Relaxed structures: Xe

The crystal structure of Xe was changed from hcp to bcc, Cmce or fcc. The composition was held, and the atoms and the lattice relaxed within each structure's symmetry.

Xe (P63/mmc), relaxed in HSE06+D3 (VASP):
{"group": "P6_3/mmc", "cell": {"a": 4.674, "c": 7.634}, "sites": [["Xe", "2c", "1/3", "2/3", 0.25]]}

Xe (P63/mmc), relaxed in rev-vdW-DF2 (VASP):
{"group": "P6_3/mmc", "cell": {"a": 4.391, "c": 7.167}, "sites": [["Xe", "2c", "1/3", "2/3", 0.25]]}

Xe (P63/mmc), relaxed in r2SCAN+D3(BJ) (VASP):
{"group": "P6_3/mmc", "cell": {"a": 4.422, "c": 7.22}, "sites": [["Xe", "2c", "1/3", "2/3", 0.25]]}

Xe (P63/mmc), relaxed in LDA (GPAW):
{"group": "P6_3/mmc", "cell": {"a": 4.115, "c": 6.722}, "sites": [["Xe", "2c", "1/3", "2/3", 0.25]]}

Xe (P63/mmc), relaxed in SCAN+rVV10 (VASP):
{"group": "P6_3/mmc", "cell": {"a": 4.327, "c": 7.118}, "sites": [["Xe", "2c", "1/3", "2/3", 0.25]]}

Xe (Im-3m), unstable to distortion according to a learned potential, relaxed in rev-vdW-DF2 (VASP):
{"group": "Im-3m", "cell": {"a": 4.966}, "sites": [["Xe", "2a", 0, 0, 0]]}

Xe (Im-3m), unstable to distortion according to a learned potential, relaxed in SCAN+rVV10 (VASP):
{"group": "Im-3m", "cell": {"a": 4.891}, "sites": [["Xe", "2a", 0, 0, 0]]}

Xe (Fmmm), unstable to distortion according to a learned potential, relaxed in HSE06+D3 (VASP):
{"group": "Fmmm", "cell": {"a": 4.712, "b": 7.905, "c": 16.932}, "sites": [["Xe", "8i", 0, 0, 0.1333]]}

Xe (Fmmm), unstable to distortion according to a learned potential, relaxed in rev-vdW-DF2 (VASP):
{"group": "Fmmm", "cell": {"a": 4.44, "b": 7.472, "c": 15.961}, "sites": [["Xe", "8i", 0, 0, 0.1332]]}

Xe (Fmmm), unstable to distortion according to a learned potential, relaxed in r2SCAN+D3(BJ) (VASP):
{"group": "Fmmm", "cell": {"a": 4.477, "b": 7.53, "c": 16.15}, "sites": [["Xe", "8i", 0, 0, 0.134]]}

Xe (Fmmm), unstable to distortion according to a learned potential, relaxed in LDA (GPAW):
{"group": "Fmmm", "cell": {"a": 4.132, "b": 7.01, "c": 15.033}, "sites": [["Xe", "8i", 0, 0, 0.1339]]}

Xe (Fmmm), unstable to distortion according to a learned potential, relaxed in SCAN+rVV10 (VASP):
{"group": "Fmmm", "cell": {"a": 4.399, "b": 7.403, "c": 15.875}, "sites": [["Xe", "8i", 0, 0, 0.1348]]}

Xe (Fm-3m), relaxed in LDA (GPAW):
{"group": "Fm-3m", "cell": {"a": 5.82}, "sites": [["Xe", "4a", 0, 0, 0]]}

Xe (Fm-3m), relaxed in SCAN+rVV10 (VASP):
{"group": "Fm-3m", "cell": {"a": 6.158}, "sites": [["Xe", "4a", 0, 0, 0]]}
